Relaxed structures: PbCdSnS3

Biaxial strain was applied to PbCdSnS3 in the (0001) plane. Positive strain is tensile. The atoms and the rest of the lattice relaxed, so that the only stress is the imposed one.

PbCdSnS3 (P3m1), relaxed in LDA (GPAW):
{"group": "P3m1", "cell": {"a": 3.99, "c": 9.677}, "sites": [["Cd", "1a", 0, 0, 0.3308], ["Pb", "1c", "2/3", "1/3", 0.6601], ["S", "1a", 0, 0, 0.8409], ["S", "1b", "1/3", "2/3", 0.4753], ["S", "1c", "2/3", "1/3", 0.182], ["Sn", "1b", "1/3", "2/3", 0.0108]]}

PbCdSnS3 (P3m1), relaxed in vdW-DF3-opt1 (Quantum ESPRESSO):
{"group": "P3m1", "cell": {"a": 4.045, "c": 9.831}, "sites": [["Cd", "1a", 0, 0, 0.3316], ["Pb", "1c", "2/3", "1/3", 0.6603], ["S", "1a", 0, 0, 0.8398], ["S", "1b", "1/3", "2/3", 0.4766], ["S", "1c", "2/3", "1/3", 0.1813], ["Sn", "1b", "1/3", "2/3", 0.0104]]}

PbCdSnS3 (P3m1), relaxed in MS2 (VASP):
{"group": "P3m1", "cell": {"a": 4.057, "c": 9.896}, "sites": [["Cd", "1a", 0, 0, 0.33], ["Pb", "1c", "2/3", "1/3", 0.6604], ["S", "1a", 0, 0, 0.8412], ["S", "1b", "1/3", "2/3", 0.4772], ["S", "1c", "2/3", "1/3", 0.1809], ["Sn", "1b", "1/3", "2/3", 0.0102]]}

PbCdSnS3 (P3m1), relaxed in HISS (our DFT code):
{"group": "P3m1", "cell": {"a": 4.059, "c": 9.908}, "sites": [["Cd", "1a", 0, 0, 0.3344], ["Pb", "1c", "2/3", "1/3", 0.6621], ["S", "1a", 0, 0, 0.8375], ["S", "1b", "1/3", "2/3", 0.4753], ["S", "1c", "2/3", "1/3", 0.179], ["Sn", "1b", "1/3", "2/3", 0.0117]]}

PbCdSnS3 (P3m1), -1.5% biaxial strain in the (0001) plane, relaxed in HSE06 (our DFT code):
{"group": "P3m1", "cell": {"a": 4.011, "c": 10.079}, "sites": [["Cd", "1a", 0, 0, 0.3319], ["Pb", "1c", "2/3", "1/3", 0.6609], ["S", "1a", 0, 0, 0.8394], ["S", "1b", "1/3", "2/3", 0.4768], ["S", "1c", "2/3", "1/3", 0.1804], ["Sn", "1b", "1/3", "2/3", 0.0106]]}

PbCdSnS3 (P3m1), -1.5% biaxial strain in the (0001) plane, relaxed in PBEsol (our DFT code):
{"group": "P3m1", "cell": {"a": 3.972, "c": 9.958}, "sites": [["Cd", "1a", 0, 0, 0.3309], ["Pb", "1c", "2/3", "1/3", 0.6603], ["S", "1a", 0, 0, 0.8408], ["S", "1b", "1/3", "2/3", 0.4759], ["S", "1c", "2/3", "1/3", 0.1814], ["Sn", "1b", "1/3", "2/3", 0.0107]]}

PbCdSnS3 (P3m1), -1.5% biaxial strain in the (0001) plane, relaxed in r2SCAN (our DFT code):
{"group": "P3m1", "cell": {"a": 4.009, "c": 10.098}, "sites": [["Cd", "1a", 0, 0, 0.3312], ["Pb", "1c", "2/3", "1/3", 0.6606], ["S", "1a", 0, 0, 0.8404], ["S", "1b", "1/3", "2/3", 0.4766], ["S", "1c", "2/3", "1/3", 0.1807], ["Sn", "1b", "1/3", "2/3", 0.0105]]}

PbCdSnS3 (P3m1), -1.5% biaxial strain in the (0001) plane, relaxed in LDA (GPAW):
{"group": "P3m1", "cell": {"a": 3.931, "c": 9.847}, "sites": [["Cd", "1a", 0, 0, 0.3307], ["Pb", "1c", "2/3", "1/3", 0.66], ["S", "1a", 0, 0, 0.841], ["S", "1b", "1/3", "2/3", 0.4755], ["S", "1c", "2/3", "1/3", 0.1822], ["Sn", "1b", "1/3", "2/3", 0.0106]]}

PbCdSnS3 (P3m1), -1.5% biaxial strain in the (0001) plane, relaxed in MS2 (VASP):
{"group": "P3m1", "cell": {"a": 3.996, "c": 10.055}, "sites": [["Cd", "1a", 0, 0, 0.3304], ["Pb", "1c", "2/3", "1/3", 0.6605], ["S", "1a", 0, 0, 0.841], ["S", "1b", "1/3", "2/3", 0.4771], ["S", "1c", "2/3", "1/3", 0.1808], ["Sn", "1b", "1/3", "2/3", 0.0101]]}

PbCdSnS3 (P3m1), -1.5% biaxial strain in the (0001) plane, relaxed in HISS (our DFT code):
{"group": "P3m1", "cell": {"a": 3.998, "c": 10.054}, "sites": [["Cd", "1a", 0, 0, 0.3333], ["Pb", "1c", "2/3", "1/3", 0.6614], ["S", "1a", 0, 0, 0.8383], ["S", "1b", "1/3", "2/3", 0.4761], ["S", "1c", "2/3", "1/3", 0.1799], ["Sn", "1b", "1/3", "2/3", 0.0111]]}

PbCdSnS3 (P3m1), -0.75% biaxial strain in the (0001) plane, relaxed in HSE06 (our DFT code):
{"group": "P3m1", "cell": {"a": 4.041, "c": 10.003}, "sites": [["Cd", "1a", 0, 0, 0.332], ["Pb", "1c", "2/3", "1/3", 0.661], ["S", "1a", 0, 0, 0.8393], ["S", "1b", "1/3", "2/3", 0.4766], ["S", "1c", "2/3", "1/3", 0.1802], ["Sn", "1b", "1/3", "2/3", 0.0108]]}

PbCdSnS3 (P3m1), -0.75% biaxial strain in the (0001) plane, relaxed in PBEsol (our DFT code):
{"group": "P3m1", "cell": {"a": 4.002, "c": 9.875}, "sites": [["Cd", "1a", 0, 0, 0.3309], ["Pb", "1c", "2/3", "1/3", 0.6603], ["S", "1a", 0, 0, 0.8408], ["S", "1b", "1/3", "2/3", 0.4758], ["S", "1c", "2/3", "1/3", 0.1814], ["Sn", "1b", "1/3", "2/3", 0.0107]]}

PbCdSnS3 (P3m1), -0.75% biaxial strain in the (0001) plane, relaxed in r2SCAN (our DFT code):
{"group": "P3m1", "cell": {"a": 4.04, "c": 10.02}, "sites": [["Cd", "1a", 0, 0, 0.3313], ["Pb", "1c", "2/3", "1/3", 0.6607], ["S", "1a", 0, 0, 0.8403], ["S", "1b", "1/3", "2/3", 0.4765], ["S", "1c", "2/3", "1/3", 0.1806], ["Sn", "1b", "1/3", "2/3", 0.0106]]}

PbCdSnS3 (P3m1), -0.75% biaxial strain in the (0001) plane, relaxed in LDA (GPAW):
{"group": "P3m1", "cell": {"a": 3.961, "c": 9.762}, "sites": [["Cd", "1a", 0, 0, 0.3307], ["Pb", "1c", "2/3", "1/3", 0.66], ["S", "1a", 0, 0, 0.841], ["S", "1b", "1/3", "2/3", 0.4754], ["S", "1c", "2/3", "1/3", 0.1822], ["Sn", "1b", "1/3", "2/3", 0.0107]]}

PbCdSnS3 (P3m1), -0.75% biaxial strain in the (0001) plane, relaxed in MS2 (VASP):
{"group": "P3m1", "cell": {"a": 4.026, "c": 9.975}, "sites": [["Cd", "1a", 0, 0, 0.3301], ["Pb", "1c", "2/3", "1/3", 0.6604], ["S", "1a", 0, 0, 0.8412], ["S", "1b", "1/3", "2/3", 0.4773], ["S", "1c", "2/3", "1/3", 0.1809], ["Sn", "1b", "1/3", "2/3", 0.0101]]}

PbCdSnS3 (P3m1), -0.75% biaxial strain in the (0001) plane, relaxed in HISS (our DFT code):
{"group": "P3m1", "cell": {"a": 4.029, "c": 9.981}, "sites": [["Cd", "1a", 0, 0, 0.3338], ["Pb", "1c", "2/3", "1/3", 0.6617], ["S", "1a", 0, 0, 0.8379], ["S", "1b", "1/3", "2/3", 0.4758], ["S", "1c", "2/3", "1/3", 0.1795], ["Sn", "1b", "1/3", "2/3", 0.0114]]}

PbCdSnS3 (P3m1), +0.75% biaxial strain in the (0001) plane, relaxed in HSE06 (our DFT code):
{"group": "P3m1", "cell": {"a": 4.102, "c": 9.852}, "sites": [["Cd", "1a", 0, 0, 0.3324], ["Pb", "1c", "2/3", "1/3", 0.6613], ["S", "1a", 0, 0, 0.8391], ["S", "1b", "1/3", "2/3", 0.4762], ["S", "1c", "2/3", "1/3", 0.1799], ["Sn", "1b", "1/3", "2/3", 0.0111]]}

PbCdSnS3 (P3m1), +0.75% biaxial strain in the (0001) plane, relaxed in PBEsol (our DFT code):
{"group": "P3m1", "cell": {"a": 4.063, "c": 9.708}, "sites": [["Cd", "1a", 0, 0, 0.3309], ["Pb", "1c", "2/3", "1/3", 0.6604], ["S", "1a", 0, 0, 0.8409], ["S", "1b", "1/3", "2/3", 0.4757], ["S", "1c", "2/3", "1/3", 0.1813], ["Sn", "1b", "1/3", "2/3", 0.0108]]}

PbCdSnS3 (P3m1), +0.75% biaxial strain in the (0001) plane, relaxed in r2SCAN (our DFT code):
{"group": "P3m1", "cell": {"a": 4.101, "c": 9.864}, "sites": [["Cd", "1a", 0, 0, 0.3314], ["Pb", "1c", "2/3", "1/3", 0.6608], ["S", "1a", 0, 0, 0.8402], ["S", "1b", "1/3", "2/3", 0.4764], ["S", "1c", "2/3", "1/3", 0.1804], ["Sn", "1b", "1/3", "2/3", 0.0108]]}

PbCdSnS3 (P3m1), +0.75% biaxial strain in the (0001) plane, relaxed in LDA (GPAW):
{"group": "P3m1", "cell": {"a": 4.02, "c": 9.591}, "sites": [["Cd", "1a", 0, 0, 0.3308], ["Pb", "1c", "2/3", "1/3", 0.6602], ["S", "1a", 0, 0, 0.8409], ["S", "1b", "1/3", "2/3", 0.4752], ["S", "1c", "2/3", "1/3", 0.182], ["Sn", "1b", "1/3", "2/3", 0.0109]]}

PbCdSnS3 (P3m1), +0.75% biaxial strain in the (0001) plane, relaxed in MS2 (VASP):
{"group": "P3m1", "cell": {"a": 4.087, "c": 9.813}, "sites": [["Cd", "1a", 0, 0, 0.3302], ["Pb", "1c", "2/3", "1/3", 0.6605], ["S", "1a", 0, 0, 0.841], ["S", "1b", "1/3", "2/3", 0.4768], ["S", "1c", "2/3", "1/3", 0.1807], ["Sn", "1b", "1/3", "2/3", 0.0107]]}

PbCdSnS3 (P3m1), +0.75% biaxial strain in the (0001) plane, relaxed in HISS (our DFT code):
{"group": "P3m1", "cell": {"a": 4.089, "c": 9.836}, "sites": [["Cd", "1a", 0, 0, 0.3352], ["Pb", "1c", "2/3", "1/3", 0.6626], ["S", "1a", 0, 0, 0.8369], ["S", "1b", "1/3", "2/3", 0.4748], ["S", "1c", "2/3", "1/3", 0.1785], ["Sn", "1b", "1/3", "2/3", 0.0122]]}

PbCdSnS3 (P3m1), +1.5% biaxial strain in the (0001) plane, relaxed in HSE06 (our DFT code):
{"group": "P3m1", "cell": {"a": 4.133, "c": 9.777}, "sites": [["Cd", "1a", 0, 0, 0.3326], ["Pb", "1c", "2/3", "1/3", 0.6615], ["S", "1a", 0, 0, 0.8389], ["S", "1b", "1/3", "2/3", 0.476], ["S", "1c", "2/3", "1/3", 0.1797], ["Sn", "1b", "1/3", "2/3", 0.0113]]}

PbCdSnS3 (P3m1), +1.5% biaxial strain in the (0001) plane, relaxed in PBEsol (our DFT code):
{"group": "P3m1", "cell": {"a": 4.093, "c": 9.624}, "sites": [["Cd", "1a", 0, 0, 0.3309], ["Pb", "1c", "2/3", "1/3", 0.6604], ["S", "1a", 0, 0, 0.8409], ["S", "1b", "1/3", "2/3", 0.4756], ["S", "1c", "2/3", "1/3", 0.1813], ["Sn", "1b", "1/3", "2/3", 0.0109]]}

PbCdSnS3 (P3m1), +1.5% biaxial strain in the (0001) plane, relaxed in r2SCAN (our DFT code):
{"group": "P3m1", "cell": {"a": 4.131, "c": 9.786}, "sites": [["Cd", "1a", 0, 0, 0.3315], ["Pb", "1c", "2/3", "1/3", 0.6609], ["S", "1a", 0, 0, 0.8401], ["S", "1b", "1/3", "2/3", 0.4763], ["S", "1c", "2/3", "1/3", 0.1803], ["Sn", "1b", "1/3", "2/3", 0.0109]]}

PbCdSnS3 (P3m1), +1.5% biaxial strain in the (0001) plane, relaxed in LDA (GPAW):
{"group": "P3m1", "cell": {"a": 4.05, "c": 9.506}, "sites": [["Cd", "1a", 0, 0, 0.3308], ["Pb", "1c", "2/3", "1/3", 0.6602], ["S", "1a", 0, 0, 0.8409], ["S", "1b", "1/3", "2/3", 0.4751], ["S", "1c", "2/3", "1/3", 0.182], ["Sn", "1b", "1/3", "2/3", 0.0109]]}

PbCdSnS3 (P3m1), +1.5% biaxial strain in the (0001) plane, relaxed in vdW-DF3-opt1 (Quantum ESPRESSO):
{"group": "P3m1", "cell": {"a": 4.105, "c": 9.665}, "sites": [["Cd", "1a", 0, 0, 0.3315], ["Pb", "1c", "2/3", "1/3", 0.6603], ["S", "1a", 0, 0, 0.8398], ["S", "1b", "1/3", "2/3", 0.4766], ["S", "1c", "2/3", "1/3", 0.1814], ["Sn", "1b", "1/3", "2/3", 0.0105]]}

PbCdSnS3 (P3m1), +1.5% biaxial strain in the (0001) plane, relaxed in MS2 (VASP):
{"group": "P3m1", "cell": {"a": 4.117, "c": 9.719}, "sites": [["Cd", "1a", 0, 0, 0.3306], ["Pb", "1c", "2/3", "1/3", 0.6606], ["S", "1a", 0, 0, 0.8407], ["S", "1b", "1/3", "2/3", 0.4763], ["S", "1c", "2/3", "1/3", 0.1804], ["Sn", "1b", "1/3", "2/3", 0.0113]]}

PbCdSnS3 (P3m1), +1.5% biaxial strain in the (0001) plane, relaxed in HISS (our DFT code):
{"group": "P3m1", "cell": {"a": 4.12, "c": 9.765}, "sites": [["Cd", "1a", 0, 0, 0.336], ["Pb", "1c", "2/3", "1/3", 0.6631], ["S", "1a", 0, 0, 0.8363], ["S", "1b", "1/3", "2/3", 0.4741], ["S", "1c", "2/3", "1/3", 0.1778], ["Sn", "1b", "1/3", "2/3", 0.0127]]}

PbCdSnS3 (P3m1), +1.5% biaxial strain in the (0001) plane, other dimensions held, relaxed in HSE06 (our DFT code):
{"group": "P3m1", "cell": {"a": 4.133, "c": 9.926}, "sites": [["Cd", "1a", 0, 0, 0.3401], ["Pb", "1c", "2/3", "1/3", 0.6665], ["S", "1a", 0, 0, 0.8337], ["S", "1b", "1/3", "2/3", 0.4702], ["S", "1c", "2/3", "1/3", 0.1739], ["Sn", "1b", "1/3", "2/3", 0.0156]]}

PbCdSnS3 (P3m1), +1.5% biaxial strain in the (0001) plane, other dimensions held, relaxed in PBEsol (our DFT code):
{"group": "P3m1", "cell": {"a": 4.093, "c": 9.791}, "sites": [["Cd", "1a", 0, 0, 0.3314], ["Pb", "1c", "2/3", "1/3", 0.6606], ["S", "1a", 0, 0, 0.8403], ["S", "1b", "1/3", "2/3", 0.4755], ["S", "1c", "2/3", "1/3", 0.1812], ["Sn", "1b", "1/3", "2/3", 0.011]]}

PbCdSnS3 (P3m1), +1.5% biaxial strain in the (0001) plane, other dimensions held, relaxed in r2SCAN (our DFT code):
{"group": "P3m1", "cell": {"a": 4.131, "c": 9.939}, "sites": [["Cd", "1a", 0, 0, 0.3327], ["Pb", "1c", "2/3", "1/3", 0.6616], ["S", "1a", 0, 0, 0.8391], ["S", "1b", "1/3", "2/3", 0.4757], ["S", "1c", "2/3", "1/3", 0.1796], ["Sn", "1b", "1/3", "2/3", 0.0114]]}

PbCdSnS3 (P3m1), +1.5% biaxial strain in the (0001) plane, other dimensions held, relaxed in LDA (GPAW):
{"group": "P3m1", "cell": {"a": 4.05, "c": 9.677}, "sites": [["Cd", "1a", 0, 0, 0.3313], ["Pb", "1c", "2/3", "1/3", 0.6602], ["S", "1a", 0, 0, 0.8404], ["S", "1b", "1/3", "2/3", 0.4751], ["S", "1c", "2/3", "1/3", 0.182], ["Sn", "1b", "1/3", "2/3", 0.011]]}

PbCdSnS3 (P3m1), +1.5% biaxial strain in the (0001) plane, other dimensions held, relaxed in MS2 (VASP):
{"group": "P3m1", "cell": {"a": 4.117, "c": 9.895}, "sites": [["Cd", "1a", 0, 0, 0.3299], ["Pb", "1c", "2/3", "1/3", 0.6603], ["S", "1a", 0, 0, 0.841], ["S", "1b", "1/3", "2/3", 0.4774], ["S", "1c", "2/3", "1/3", 0.1811], ["Sn", "1b", "1/3", "2/3", 0.0102]]}

PbCdSnS3 (P3m1), +1.5% biaxial strain in the (0001) plane, other dimensions held, relaxed in HISS (our DFT code):
{"group": "P3m1", "cell": {"a": 4.12, "c": 9.905}, "sites": [["Cd", "1a", 0, 0, 0.3444], ["Pb", "1c", "2/3", "1/3", 0.6688], ["S", "1a", 0, 0, 0.8308], ["S", "1b", "1/3", "2/3", 0.4672], ["S", "1c", "2/3", "1/3", 0.1711], ["Sn", "1b", "1/3", "2/3", 0.0178]]}
